Relaxed structures: Sn3GeSi2

Films of Sn3GeSi2 with (010) faces were cut to different thicknesses. Hydrogen caps every broken bond. Indices refer to the conventional cell of the ordered crystal (Imm2). On the tetragonal axes of the simpler crystal in which Ge and Sn aren't told apart, (010) is of the type {100}. The in-plane lattice was held at the bulk's, and all atoms relaxed.

The (010) surface of Sn3GeSi2 (Imm2), 4.3 Å film, hydrogen-capped, relaxed in PBE (Quantum ESPRESSO):
24
Lattice="18.4536 0 0 0 4.2957 0 0 0 18.0401" pbc="T T F"
H 2.598 0 6.529
H 17.38 2.148 6.515
H 14.873 0 6.554
H 8.422 0 6.731
H 5.348 2.148 6.768
H 11.54 2.148 6.788
Sn 1.628 0 7.966
Ge 7.499 0 7.984
Sn 13.885 0 7.981
Si 6.23 2.148 7.987
Si 12.416 2.148 8.011
Sn 18.338 2.148 7.96
Si 3.19 0 10.029
Sn 9.111 0 10.08
Si 15.457 0 10.053
Sn 4.658 2.148 10.059
Sn 10.855 2.148 10.074
Ge 16.726 2.148 10.056
H 2.313 0 11.252
H 14.575 0 11.272
H 17.649 2.148 11.309
H 8.153 0 11.526
H 5.646 2.148 11.487
H 11.824 2.148 11.511

The (010) surface of Sn3GeSi2 (Imm2), 6.5 Å film, hydrogen-capped, relaxed in PBE (Quantum ESPRESSO):
30
Lattice="18.4536 0 0 0 4.2957 0 0 0 20.2009" pbc="T T F"
H 17.41 2.148 6.522
H 2.628 0 6.569
H 14.876 0 6.57
H 8.415 0 6.7
H 5.313 2.148 6.771
H 11.532 2.148 6.775
Sn 1.652 0 8.006
Ge 7.494 0 7.956
Sn 13.874 0 7.991
Si 6.221 2.148 7.973
Si 12.396 2.148 8.008
Sn 18.349 2.148 7.983
Si 3.191 0 10.1
Sn 9.068 0 10.1
Si 15.42 0 10.1
Sn 4.701 2.148 10.1
Sn 10.852 2.148 10.1
Ge 16.734 2.148 10.1
Sn 1.652 0 12.195
Ge 7.494 0 12.245
Sn 13.874 0 12.21
Si 6.221 2.148 12.228
Si 12.396 2.148 12.193
Sn 18.349 2.148 12.218
H 5.313 2.148 13.43
H 11.532 2.148 13.426
H 8.415 0 13.501
H 2.628 0 13.632
H 14.876 0 13.631
H 17.41 2.148 13.679

The (010) surface of Sn3GeSi2 (Imm2), 8.6 Å film, hydrogen-capped, relaxed in PBE (Quantum ESPRESSO):
36
Lattice="18.4536 0 0 0 4.2957 0 0 0 22.3617" pbc="T T F"
H 17.433 2.148 6.492
H 2.658 0 6.578
H 14.866 0 6.556
H 8.394 0 6.706
H 5.308 2.148 6.794
H 11.514 2.148 6.785
Sn 1.663 0 8.004
Ge 7.486 0 7.973
Sn 13.87 0 7.982
Si 6.213 2.148 7.999
Si 12.394 2.148 8.008
Sn 18.36 2.148 7.961
Si 3.172 0 10.123
Sn 9.074 0 10.113
Si 15.426 0 10.083
Sn 4.69 2.148 10.13
Sn 10.869 2.148 10.12
Ge 16.741 2.148 10.076
Sn 1.642 0 12.241
Sn 13.917 0 12.232
Si 12.399 2.148 12.239
Sn 18.301 2.148 12.249
Ge 7.514 0 12.285
Si 6.2 2.148 12.279
Si 3.167 0 14.354
Sn 9.133 0 14.4
Si 15.44 0 14.363
Sn 4.643 2.148 14.38
Sn 10.889 2.148 14.358
Ge 16.713 2.148 14.389
H 2.287 0 15.576
H 14.535 0 15.568
H 17.621 2.148 15.656
H 5.639 2.148 15.806
H 11.885 2.148 15.783
H 8.206 0 15.87
